Relaxed structures: SrTiO3

The amount of Br in SrTiO3 was varied, by putting it in place of one O atom (4-fold site) in cells of 40 and 10 atoms. In each cell the atoms and the lattice relaxed.

Br substituting for O (4-fold site) in SrTiO3 (I4/mcm), 4.17% Br, relaxed in PBEsol (Quantum ESPRESSO):
40
Lattice="5.6968 -5.6913 0 5.5207 5.5152 0 -5.6087 0.088 7.8312" pbc="T T T"
O 4.24 -4.299 0.133
Ti 2.884 -2.819 0.07
O 7.132 -1.412 0.054
Ti 0.042 0.017 0.066
Sr 5.853 -2.715 1.725
Sr 2.901 0.04 1.829
Sr 5.519 2.63 1.835
Sr 8.397 -0.192 1.926
O 5.55 -0.086 1.943
O 2.754 2.718 1.945
O 2.673 -2.732 1.962
O 0.102 -0.173 1.961
Br 4.532 -3.992 3.909
Ti 2.617 -2.577 3.909
O 0.932 -1.903 3.909
O 6.746 -1.699 3.909
O 3.795 -1.167 3.909
Ti 0.247 -0.224 3.909
Ti 5.692 -0.107 3.909
O 1.65 0.969 3.909
O 7.142 1.043 3.909
O 4.343 1.551 3.909
Ti 2.893 2.725 3.909
O 3.871 4.313 3.909
O 2.673 -2.732 5.856
O 0.102 -0.173 5.856
O 5.55 -0.086 5.875
Sr -2.82 -0.016 5.892
O 2.754 2.718 5.873
Sr -0.002 -2.885 5.983
Sr 2.901 0.04 5.989
Sr 0.156 2.976 6.093
Ti 2.884 -2.819 7.748
O -1.456 1.392 7.684
O 1.415 -4.157 7.829
O -1.306 -1.439 7.828
O -4.086 -1.236 7.764
Ti 0.042 0.017 7.752
O 1.327 1.446 7.82
O -1.394 4.164 7.821

Br substituting for O (4-fold site) in SrTiO3 (I4/mcm), 16.7% Br, spin-polarized, relaxed in PBEsol (Quantum ESPRESSO):
10
Lattice="-6.6661 -0.3818 0 -0.3818 -6.6661 0 -3.5239 -3.5239 3.5879" pbc="T T T"
Ti -0.534 -6.201 0
O -2.286 -5.428 0
O -6.176 -5.138 0
Ti -3.059 -3.676 0
O -1.614 -2.652 0
Br -4.523 -1.381 0
Sr -6.437 -3.294 1.637
O -7.373 -7.373 1.794
O -3.849 -3.849 1.794
Sr -3.294 -6.437 1.951
